Relaxed structures: Sr2HfGeO6

In Sr2HfGeO6 at 5 GPa, every Hf atom was replaced by Ti or Zr. Each began in the structure of Sr2HfGeO6, and the atoms and the lattice relaxed at 5 GPa within its symmetry.

Sr2HfGeO6 (Fm-3m), at 5 GPa, relaxed in PBEsol (VASP):
{"group": "Fm-3m", "cell": {"a": 7.811}, "sites": [["Ge", "4b", 0, 0, 0.5], ["Hf", "4a", 0, 0, 0], ["O", "24e", 0, 0, 0.2595], ["Sr", "8c", 0.25, 0.25, 0.25]]}

Sr2TiGeO6 (Fm-3m), at 5 GPa, relaxed in PBEsol (VASP):
{"group": "Fm-3m", "cell": {"a": 7.632}, "sites": [["Ge", "4b", 0, 0, 0.5], ["O", "24e", 0, 0, 0.2534], ["Sr", "8c", 0.25, 0.25, 0.25], ["Ti", "4a", 0, 0, 0]]}

Sr2ZrGeO6 (Fm-3m), at 5 GPa, relaxed in PBEsol (VASP) (doubtful):
{"group": "Fm-3m", "cell": {"a": 7.844}, "sites": [["Ge", "4b", 0, 0, 0.5], ["O", "24e", 0, 0, 0.2606], ["Sr", "8c", 0.25, 0.25, 0.25], ["Zr", "4a", 0, 0, 0]]}
